Relaxed structures: AuIn4

Films of AuIn4 with (100) faces were cut to different thicknesses. Each has the bulk's composition, and bare surfaces. Indices refer to the conventional cell of the ordered crystal (C2/m). The in-plane lattice was held at the bulk's, and all atoms relaxed.

AuIn4 (C2/m), relaxed in PBEsol (Quantum ESPRESSO):
{"group": "C2/m", "cell": {"a": 6.165, "b": 3.56, "c": 11.094, "beta": 100.14}, "sites": [["Au", "2a", 0, 0, 0], ["In", "4i", 0.1112, 0.5, 0.8261], ["In", "4i", 0.2023, 0, 0.6078]]}

The (100) surface of AuIn4 (C2/m), 6.1 Å film, relaxed in PBEsol (Quantum ESPRESSO):
10
Lattice="11.0907 0 0 0 3.5603 0 0 0 18.5627" pbc="T T F"
In 7.278 1.78 6.856
In 9.774 0 7.069
Au 0.643 1.78 7.72
In 2.624 0 8.37
In 5.08 1.78 8.831
In 7.817 0 9.732
In 10.274 1.78 10.192
Au 1.164 0 10.843
In 3.123 1.78 11.494
In 5.619 0 11.707

The (100) surface of AuIn4 (C2/m), 9.2 Å film, relaxed in PBEsol (Quantum ESPRESSO):
15
Lattice="11.0907 0 0 0 3.5603 0 0 0 21.6283" pbc="T T F"
In 7.187 1.78 6.775
In 9.716 0 7.236
Au 0.628 1.78 7.819
In 2.677 0 8.318
In 5.126 1.78 8.962
In 7.7 0 9.658
In 10.249 1.78 10.234
Au 1.204 0 10.814
In 3.251 1.78 11.394
In 5.799 0 11.97
In 8.374 1.78 12.666
In 10.822 0 13.31
Au 1.781 1.78 13.809
In 3.783 0 14.393
In 6.313 1.78 14.853

The (100) surface of AuIn4 (C2/m), 12.3 Å film, relaxed in PBEsol (Quantum ESPRESSO):
20
Lattice="11.0907 0 0 0 3.5603 0 0 0 24.6938" pbc="T T F"
In 7.249 1.78 6.561
In 9.708 0 7.196
Au 0.643 1.78 7.732
In 2.604 0 8.528
In 5.214 1.78 8.828
In 7.759 0 9.631
In 10.372 1.78 10.205
Au 1.27 0 11.073
In 3.428 1.78 11.354
In 5.839 0 12.044
In 8.263 1.78 12.65
In 10.674 0 13.34
Au 1.74 1.78 13.62
In 3.73 0 14.488
In 6.343 1.78 15.063
In 8.888 0 15.865
In 0.407 1.78 16.166
Au 2.368 0 16.962
In 4.393 1.78 17.498
In 6.853 0 18.133
